Relaxed structures: In2AlP2Sb

In In2AlP2Sb, a fraction x of the Al atoms was replaced by Ga. Every composition used one cell of 12 atoms with 2 of these sites, and the atoms and the lattice relaxed.

In4AlGaP4Sb2 (Cm), relaxed in PBEsol (VASP) (doubtful: it relaxed to a cell whose proportions differ from the given one's by over 8%):
{"group": "Cm", "cell": {"a": 7.314, "b": 12.524, "c": 7.314, "beta": 109.53}, "sites": [["Al", "2a", 0.0188, 0, 0.9815], ["Ga", "2a", 0.0156, 0.5, 0.4842], ["In", "4b", 0.4906, 0.3238, 0.5086], ["In", "4b", 0.4915, 0.1758, 0.0094], ["P", "4b", 0.1193, 0.339, 0.3805], ["P", "4b", 0.1205, 0.1621, 0.8797], ["Sb", "2a", 0.1357, 0, 0.3639], ["Sb", "2a", 0.1363, 0.5, 0.864]]}

In2GaP2Sb (started in Cm), relaxed in PBEsol (VASP) (doubtful: it relaxed to a cell whose proportions differ from the given one's by over 8%):
{"group": "Imm2", "cell": {"a": 4.212, "b": 12.515, "c": 5.97}, "sites": [["Ga", "2a", 0, 0, 0.0338], ["In", "4d", 0, 0.324, 0.9822], ["P", "4d", 0, 0.1612, 0.2395], ["Sb", "2b", 0, 0.5, 0.2731]]}
